Monoclinic NaV11O17 from first principles

The starting structure is that of NaAl11O17 (R3m), with Al replaced by V.

VASP relaxed the atoms and the lattice in PBE+U, with PBE PAW potentials (O, Na_pv, V_pv), a 520 eV cutoff, Gaussian smearing of 0.05 eV, U = 3.25 eV on V d and 4×4×4 k-points along the computed cell's own vectors. r2SCAN was run once at that geometry, with no U, from the same starting spins. The spins are collinear and spin–orbit coupling is left out, so no moment has an orbital part. An atom's moment is the part within a sphere round it, so the atoms' moments needn't add up to the cell's. In a test, such moments on V to Ni lay typically 0.2 to 0.4 μB from measured ordered moments. In a test, a search of spin orders like the one below ended with antiparallel spins for three in four known antiferromagnets, and with parallel ones for seven in eight ferromagnets.

Computing times, on virtual CPUs of a shared Intel Xeon server
Method | k-points | Work | Runs | Total CPU time
PBE+U (VASP) | 4×4×4 | 1 cell of 29 atoms, relaxed | 19 | 36 h
r2SCAN (VASP) | 4×4×4 | 1 cell of 29 atoms, fixed geometry | 1 | 3.9 h
A total includes any relaxation, mostly from another method's geometry, and further runs for band edges, spin states, other properties or references, whose cells and meshes can differ.

The PBE+U formation energy is against the pure elements, each relaxed by the same method but with no U on V. It includes the fitted corrections of Wang et al. (2021) that the Materials Project uses: −0.687 eV for each O and −1.700 eV for each V. In a test on known compounds, such values lay typically 0.05 eV per atom from measured enthalpies, and over 0.18 in one case of ten. It doesn't show whether the crystal is stable against other compounds.

The crystal is monoclinic (Cm). Its 29-atom cell in fractional coordinates:
a, b, c = 6.06, 6.061, 12.714 Å; α, β, γ = 103.79°, 105.39°, 60°
O 0.2878 0.3025 0.8928
O 0.109 0.0883 0.2856
O 0.8047 0.2782 0.9008
O 0.7224 0.1912 0.1048
O 0.6268 0.076 0.3002
O 0.8913 0.4109 0.7131
O 0.6268 0.5974 0.3002
O 0.4103 0.5432 0.4968
O 0.1973 0.1838 0.1033
O 0.8047 0.8179 0.9008
O 0.3888 0.412 0.7151
O 0.104 0.5906 0.2852
O 0.3888 0.9143 0.7151
O 0.2679 0.8155 0.8988
O 0.1973 0.7222 0.1033
O 0.706 0.7012 0.1084
O 0.8896 0.9099 0.7095
Na 0.9253 0.7636 0.4526
V 0.5809 0.1043 0.7895
V 0.9994 0.0012 0.0019
V 0.0824 0.1037 0.7903
V 0.0824 0.6042 0.7903
V 0.4718 0.4405 0.3527
V 0.5244 0.5619 0.6482
V 0.3482 0.3515 0.0513
V 0.6429 0.6512 0.9454
V 0.9131 0.3963 0.2079
V 0.9131 0.8985 0.2079
V 0.4211 0.8962 0.2134

Spin moments in μB, in the same order of atoms:
PBE+U: 0.01 0.00 −0.02 0.03 −0.02 0.01 −0.02 −0.04 0.00 −0.02 −0.02 0.01 −0.02 0.00 0.00 0.00 0.00 0.00 1.87 1.86 −1.83 −1.83 1.86 1.85 −1.89 1.91 −1.84 −1.84 1.86
r2SCAN: 0.00 0.01 −0.03 0.04 −0.03 0.01 −0.03 −0.04 0.00 −0.03 −0.04 0.01 −0.04 0.01 0.00 −0.01 0.01 0.00 1.83 1.82 −1.73 −1.73 1.73 1.72 −1.81 1.86 −1.74 −1.74 1.81

Property | Method and value
Net spin moment of the 29-atom cell | PBE+U gives 2.00 μB, r2SCAN gives 1.99 μB
Formation energy | PBE+U gives −2.433 eV/atom
Volume | PBE+U gives 13.34 Å³ per atom

In PBE+U the state given has antiparallel spins that don't cancel, and a gap at the computed k-points. Its spins started with sizes of 3 μB on V. The crystal was first relaxed from a start with parallel spins, and two other patterns of signs were then tried at that geometry. The lower lay 109 meV per atom of V below the first state, so it was relaxed in its turn and is the one given. The first had parallel spins, with a net moment of 22.00 μB for this cell. An order that wasn't tried may lie lower. The relaxation kept the symmetry of the atoms and their starting spins. Any distortions of under 0.02 Å were then averaged out. The crystal started in the space group R3m and ended in Cm. That change may belong to this one state at 0 K, and need not be seen in a sample.